Computed properties of Li6CoAs2 (P-62m)

This crystal was built from Li6CoBi2 (P-62m; itself made from Hf6CoBi2 by substitution) by replacing Bi by As.

Structure relaxed by PBEsol in the program VASP. Relaxed separately: the machine-learned potential PET-OMat-S.

Computing times, on virtual CPUs of a shared server
Method | k-points | Work | Runs | Total CPU time
PBEsol (VASP) | 4×4×10 | 6 cells of 9 atoms, relaxed | 50 | 2.6 h
PET-OMat-S | n/a | 6 cells of 9 atoms, relaxed, some with phonons and elastic constants | 145 | 0.9 min
This crystal was computed as one of a series. A total includes any relaxation, mostly from another method's geometry, and further runs for band edges, spin states, other properties or references, whose cells and meshes can differ.

A machine-learned potential finds that this structure, once disturbed, distorts and gains at least 14 meV per atom. In a related crystal, the density of states at E_F still moved on a denser k-mesh. The density of states is a broadened average over interpolated bands, and can be 20% or more from the value at the Fermi level itself. The spins were started parallel, and another order may lie lower.

The crystal is hexagonal (P-62m). Its primitive cell in POSCAR format:
Li6CoAs2
1.0
7.4326 0 0
-3.7163 6.4368 0
0 0 2.6978
Li Co As
6 1 2
Direct
0.638 0 0.5
0.362 0.362 0.5
0 0.638 0.5
0.2992 0 0
0.7008 0.7008 0
0 0.2992 0
0 0 0.5
0.3333 0.6667 0
0.6667 0.3333 0

Property | PBEsol | PET-OMat-S
Formation energy (eV/atom) | −0.217 | −0.254
Spin moment per atom (μB) | 0.06 | n/a
Volume per atom (Å³) | 14.34 | 14.76
Bulk modulus (GPa) | n/a | 40
Density of states at E_F (states/eV per atom) | 0.52 | n/a

It has no band gap in PBEsol, and the states at the Fermi level are mainly Co d.

At 0 K, PET-OMat-S finds it unstable, with imaginary vibration at the zone centre (down to 38i cm⁻¹).